Relaxed structures: VRu

In VRu, every V atom was replaced by Ti or Mo. Each began in the structure of VRu, and the atoms and the lattice relaxed within its symmetry.

VRu (Pm-3m), relaxed in MS0 (VASP):
{"group": "Pm-3m", "cell": {"a": 2.988}, "sites": [["Ru", "1b", 0.5, 0.5, 0.5], ["V", "1a", 0, 0, 0]]}

TiRu (Pm-3m), relaxed in MS0 (VASP):
{"group": "Pm-3m", "cell": {"a": 3.069}, "sites": [["Ru", "1b", 0.5, 0.5, 0.5], ["Ti", "1a", 0, 0, 0]]}

MoRu (Pm-3m), spin-polarized, unstable to distortion according to a learned potential, relaxed in revTPSS (VASP):
{"group": "Pm-3m", "cell": {"a": 3.091}, "sites": [["Mo", "1a", 0, 0, 0], ["Ru", "1b", 0.5, 0.5, 0.5]]}

MoRu (Pm-3m), spin-polarized, unstable to distortion according to a learned potential, relaxed in MS0 (VASP):
{"group": "Pm-3m", "cell": {"a": 3.095}, "sites": [["Mo", "1a", 0, 0, 0], ["Ru", "1b", 0.5, 0.5, 0.5]]}

MoRu (Pm-3m), spin-polarized, unstable to distortion according to a learned potential, relaxed in vdW-DF-cx (SIESTA):
{"group": "Pm-3m", "cell": {"a": 3.092}, "sites": [["Mo", "1a", 0, 0, 0], ["Ru", "1b", 0.5, 0.5, 0.5]]}

MoRu (Pm-3m), held on the lattice of VRu, relaxed in r2SCAN (VASP):
{"group": "Pm-3m", "cell": {"a": 2.99}, "sites": [["Mo", "1a", 0, 0, 0], ["Ru", "1b", 0.5, 0.5, 0.5]]}

MoRu (Pm-3m), held on the lattice of VRu, relaxed in PBEsol (VASP):
{"group": "Pm-3m", "cell": {"a": 2.971}, "sites": [["Mo", "1a", 0, 0, 0], ["Ru", "1b", 0.5, 0.5, 0.5]]}

MoRu (Pm-3m), held on the lattice of VRu, relaxed in LDA (GPAW):
{"group": "Pm-3m", "cell": {"a": 2.949}, "sites": [["Mo", "1a", 0, 0, 0], ["Ru", "1b", 0.5, 0.5, 0.5]]}

MoRu (Pm-3m), held on the lattice of VRu, relaxed in revTPSS (VASP):
{"group": "Pm-3m", "cell": {"a": 2.979}, "sites": [["Mo", "1a", 0, 0, 0], ["Ru", "1b", 0.5, 0.5, 0.5]]}

MoRu (Pm-3m), held on the lattice of VRu, relaxed in MS0 (VASP):
{"group": "Pm-3m", "cell": {"a": 2.988}, "sites": [["Mo", "1a", 0, 0, 0], ["Ru", "1b", 0.5, 0.5, 0.5]]}

MoRu (Pm-3m), held on the lattice of VRu, relaxed in vdW-DF-cx (SIESTA):
{"group": "Pm-3m", "cell": {"a": 2.984}, "sites": [["Mo", "1a", 0, 0, 0], ["Ru", "1b", 0.5, 0.5, 0.5]]}
